Relaxed structures: ZrTa2Al4

In ZrTa2Al4, every Zr atom was replaced by Sc, Ti or Hf. Each began in the structure of ZrTa2Al4, and the atoms and the lattice relaxed within its symmetry.

ZrTa2Al4 (I4/mmm), relaxed in MS-B86bl (VASP):
{"group": "I4/mmm", "cell": {"a": 6.732, "c": 5.406}, "sites": [["Al", "8h", 0.1958, 0.1958, 0.5], ["Ta", "4d", 0, 0.5, 0.25], ["Zr", "2a", 0, 0, 0]]}

ZrTa2Al4 (I4/mmm), relaxed in HSE06 (our DFT code):
{"group": "I4/mmm", "cell": {"a": 6.703, "c": 5.421}, "sites": [["Al", "8h", 0.196, 0.196, 0.5], ["Ta", "4d", 0, 0.5, 0.25], ["Zr", "2a", 0, 0, 0]]}

ZrTa2Al4 (I4/mmm), relaxed in rev-vdW-DF2 (CP2K):
{"group": "I4/mmm", "cell": {"a": 6.73, "c": 5.426}, "sites": [["Al", "8h", 0.1959, 0.1959, 0.5], ["Ta", "4d", 0, 0.5, 0.25], ["Zr", "2a", 0, 0, 0]]}

ScTa2Al4 (I4/mmm), relaxed in AM05 (VASP):
{"group": "I4/mmm", "cell": {"a": 6.724, "c": 5.396}, "sites": [["Al", "8h", 0.1975, 0.1975, 0.5], ["Sc", "2a", 0, 0, 0], ["Ta", "4d", 0, 0.5, 0.25]]}

ScTa2Al4 (I4/mmm), relaxed in r2SCAN+SOC (our DFT code):
{"group": "I4/mmm", "cell": {"a": 6.745, "c": 5.426}, "sites": [["Al", "8h", 0.1971, 0.1971, 0.5], ["Sc", "2a", 0, 0, 0], ["Ta", "4d", 0, 0.5, 0.25]]}

ScTa2Al4 (I4/mmm), relaxed in MS-B86bl (VASP):
{"group": "I4/mmm", "cell": {"a": 6.773, "c": 5.427}, "sites": [["Al", "8h", 0.1973, 0.1973, 0.5], ["Sc", "2a", 0, 0, 0], ["Ta", "4d", 0, 0.5, 0.25]]}

ScTa2Al4 (I4/mmm), relaxed in rev-vdW-DF2 (CP2K):
{"group": "I4/mmm", "cell": {"a": 6.757, "c": 5.445}, "sites": [["Al", "8h", 0.1979, 0.1979, 0.5], ["Sc", "2a", 0, 0, 0], ["Ta", "4d", 0, 0.5, 0.25]]}

TiTa2Al4 (I4/mmm), relaxed in PBEsol (our DFT code):
{"group": "I4/mmm", "cell": {"a": 6.61, "c": 5.385}, "sites": [["Al", "8h", 0.2, 0.2, 0.5], ["Ta", "4d", 0, 0.5, 0.25], ["Ti", "2a", 0, 0, 0]]}

TiTa2Al4 (I4/mmm), relaxed in AM05 (VASP):
{"group": "I4/mmm", "cell": {"a": 6.613, "c": 5.374}, "sites": [["Al", "8h", 0.1996, 0.1996, 0.5], ["Ta", "4d", 0, 0.5, 0.25], ["Ti", "2a", 0, 0, 0]]}

TiTa2Al4 (I4/mmm), relaxed in r2SCAN+SOC (our DFT code):
{"group": "I4/mmm", "cell": {"a": 6.631, "c": 5.399}, "sites": [["Al", "8h", 0.199, 0.199, 0.5], ["Ta", "4d", 0, 0.5, 0.25], ["Ti", "2a", 0, 0, 0]]}

TiTa2Al4 (I4/mmm), relaxed in MS-B86bl (VASP):
{"group": "I4/mmm", "cell": {"a": 6.65, "c": 5.406}, "sites": [["Al", "8h", 0.1995, 0.1995, 0.5], ["Ta", "4d", 0, 0.5, 0.25], ["Ti", "2a", 0, 0, 0]]}

TiTa2Al4 (I4/mmm), relaxed in HSE06 (our DFT code):
{"group": "I4/mmm", "cell": {"a": 6.613, "c": 5.422}, "sites": [["Al", "8h", 0.2002, 0.2002, 0.5], ["Ta", "4d", 0, 0.5, 0.25], ["Ti", "2a", 0, 0, 0]]}

TiTa2Al4 (I4/mmm), relaxed in rev-vdW-DF2 (CP2K):
{"group": "I4/mmm", "cell": {"a": 6.645, "c": 5.43}, "sites": [["Al", "8h", 0.2003, 0.2003, 0.5], ["Ta", "4d", 0, 0.5, 0.25], ["Ti", "2a", 0, 0, 0]]}

HfTa2Al4 (I4/mmm), relaxed in PBEsol (our DFT code):
{"group": "I4/mmm", "cell": {"a": 6.666, "c": 5.377}, "sites": [["Al", "8h", 0.1957, 0.1957, 0.5], ["Hf", "2a", 0, 0, 0], ["Ta", "4d", 0, 0.5, 0.25]]}

HfTa2Al4 (I4/mmm), relaxed in AM05 (VASP):
{"group": "I4/mmm", "cell": {"a": 6.667, "c": 5.367}, "sites": [["Al", "8h", 0.1955, 0.1955, 0.5], ["Hf", "2a", 0, 0, 0], ["Ta", "4d", 0, 0.5, 0.25]]}

HfTa2Al4 (I4/mmm), relaxed in r2SCAN+SOC (our DFT code):
{"group": "I4/mmm", "cell": {"a": 6.684, "c": 5.397}, "sites": [["Al", "8h", 0.195, 0.195, 0.5], ["Hf", "2a", 0, 0, 0], ["Ta", "4d", 0, 0.5, 0.25]]}

HfTa2Al4 (I4/mmm), relaxed in MS-B86bl (VASP):
{"group": "I4/mmm", "cell": {"a": 6.701, "c": 5.4}, "sites": [["Al", "8h", 0.1958, 0.1958, 0.5], ["Hf", "2a", 0, 0, 0], ["Ta", "4d", 0, 0.5, 0.25]]}

HfTa2Al4 (I4/mmm), relaxed in HSE06 (our DFT code):
{"group": "I4/mmm", "cell": {"a": 6.682, "c": 5.417}, "sites": [["Al", "8h", 0.1956, 0.1956, 0.5], ["Hf", "2a", 0, 0, 0], ["Ta", "4d", 0, 0.5, 0.25]]}

HfTa2Al4 (I4/mmm), relaxed in rev-vdW-DF2 (CP2K):
{"group": "I4/mmm", "cell": {"a": 6.7, "c": 5.421}, "sites": [["Al", "8h", 0.1957, 0.1957, 0.5], ["Hf", "2a", 0, 0, 0], ["Ta", "4d", 0, 0.5, 0.25]]}
